Relaxed structures: Cu3NbSeTe3

In Cu3NbSeTe3, one Se atom in 4 was replaced by P, Sb or Bi. All runs used one cell of 32 atoms, in which the atoms and the lattice relaxed.

P substituting for Se in Cu3NbSeTe3 (R3m), 1 in 4, relaxed in r2SCAN:
{"group": "R3m", "cell": {"a": 16.525, "c": 10.338}, "sites": [["Cu", "9b", 0.0845, 0.169, 0.3342], ["Cu", "9b", 0.1569, 0.0784, 0.9953], ["Cu", "18c", 0.0839, 0.4151, 0.3336], ["Nb", "3a", 0, 0, 0.1678], ["Nb", "9b", 0.1669, 0.3337, 0.5012], ["P", "3a", 0, 0, 0.9424], ["Se", "9b", 0.0001, 0.5, 0.9317], ["Te", "9b", 0.0796, 0.1592, 0.5862], ["Te", "9b", 0.1756, 0.0878, 0.2524], ["Te", "18c", 0.0078, 0.2526, 0.9192]]}

P substituting for Se in Cu3NbSeTe3 (R3m), 1 in 4, relaxed in PBEsol:
{"group": "R3m", "cell": {"a": 16.233, "c": 10.183}, "sites": [["Cu", "9b", 0.0844, 0.1687, 0.3344], ["Cu", "9b", 0.1578, 0.0789, 0.9959], ["Cu", "18c", 0.0839, 0.415, 0.3338], ["Nb", "3a", 0, 0, 0.1678], ["Nb", "9b", 0.1668, 0.3336, 0.5014], ["P", "3a", 0, 0, 0.9386], ["Se", "9b", 0.0002, 0.5001, 0.9284], ["Te", "9b", 0.078, 0.1561, 0.5872], ["Te", "9b", 0.1786, 0.0893, 0.2527], ["Te", "18c", 0.0107, 0.2541, 0.9201]]}

Sb substituting for Se in Cu3NbSeTe3 (R3m), 1 in 4, relaxed in r2SCAN:
{"group": "R3m", "cell": {"a": 16.612, "c": 10.344}, "sites": [["Cu", "9b", 0.0844, 0.1689, 0.3341], ["Cu", "9b", 0.167, 0.0835, 0.0032], ["Cu", "18c", 0.0854, 0.4157, 0.3332], ["Nb", "3a", 0, 0, 0.1679], ["Nb", "9b", 0.0012, 0.5006, 0.1677], ["Sb", "3a", 0, 0, 0.9096], ["Se", "9b", 0.0005, 0.5003, 0.9317], ["Te", "9b", 0.0794, 0.1587, 0.5864], ["Te", "9b", 0.174, 0.087, 0.2556], ["Te", "18c", 0.0062, 0.2535, 0.9196]]}

Sb substituting for Se in Cu3NbSeTe3 (R3m), 1 in 4, relaxed in PBEsol:
{"group": "R3m", "cell": {"a": 16.317, "c": 10.176}, "sites": [["Cu", "9b", 0.0844, 0.1687, 0.3341], ["Cu", "9b", 0.1674, 0.0837, 0.0037], ["Cu", "18c", 0.0854, 0.4156, 0.3332], ["Nb", "3a", 0, 0, 0.1677], ["Nb", "9b", 0.0014, 0.5007, 0.1679], ["Sb", "3a", 0, 0, 0.9042], ["Se", "9b", 0.0006, 0.5003, 0.9281], ["Te", "9b", 0.0778, 0.1555, 0.5879], ["Te", "9b", 0.1769, 0.0885, 0.2569], ["Te", "18c", 0.0093, 0.2549, 0.9205]]}

Bi substituting for Se in Cu3NbSeTe3 (R3m), 1 in 4, relaxed in r2SCAN:
{"group": "R3m", "cell": {"a": 16.622, "c": 10.36}, "sites": [["Bi", "3a", 0, 0, 0.9002], ["Cu", "9b", 0.0845, 0.1689, 0.334], ["Cu", "9b", 0.17, 0.085, 0.0062], ["Cu", "18c", 0.0855, 0.4158, 0.3332], ["Nb", "3a", 0, 0, 0.1672], ["Nb", "9b", 0.0013, 0.5007, 0.1675], ["Se", "9b", 0.0004, 0.5002, 0.9318], ["Te", "9b", 0.0794, 0.1588, 0.5859], ["Te", "9b", 0.1737, 0.0868, 0.2566], ["Te", "18c", 0.0061, 0.2536, 0.9195]]}

Bi substituting for Se in Cu3NbSeTe3 (R3m), 1 in 4, relaxed in PBEsol:
{"group": "R3m", "cell": {"a": 16.327, "c": 10.197}, "sites": [["Bi", "3a", 0, 0, 0.8949], ["Cu", "9b", 0.0844, 0.1689, 0.334], ["Cu", "9b", 0.1701, 0.085, 0.0067], ["Cu", "18c", 0.0855, 0.4158, 0.3333], ["Nb", "3a", 0, 0, 0.1673], ["Nb", "9b", 0.0014, 0.5007, 0.1677], ["Se", "9b", 0.0005, 0.5002, 0.9283], ["Te", "9b", 0.0778, 0.1557, 0.5873], ["Te", "9b", 0.1766, 0.0883, 0.2581], ["Te", "18c", 0.0091, 0.255, 0.9204]]}

Bi substituting for Se in Cu3NbSeTe3 (R3m), 1 in 4, relaxed in HSE06:
{"group": "R3m", "cell": {"a": 16.754, "c": 10.501}, "sites": [["Bi", "3a", 0, 0, 0.905], ["Cu", "9b", 0.0843, 0.1687, 0.3344], ["Cu", "9b", 0.1712, 0.0856, 0.0065], ["Cu", "18c", 0.0855, 0.4159, 0.3333], ["Nb", "3a", 0, 0, 0.1671], ["Nb", "9b", 0.0015, 0.5008, 0.1677], ["Se", "9b", 0.0006, 0.5003, 0.9368], ["Te", "9b", 0.0804, 0.1607, 0.5845], ["Te", "9b", 0.1714, 0.0857, 0.2545], ["Te", "18c", 0.004, 0.2526, 0.9175]]}
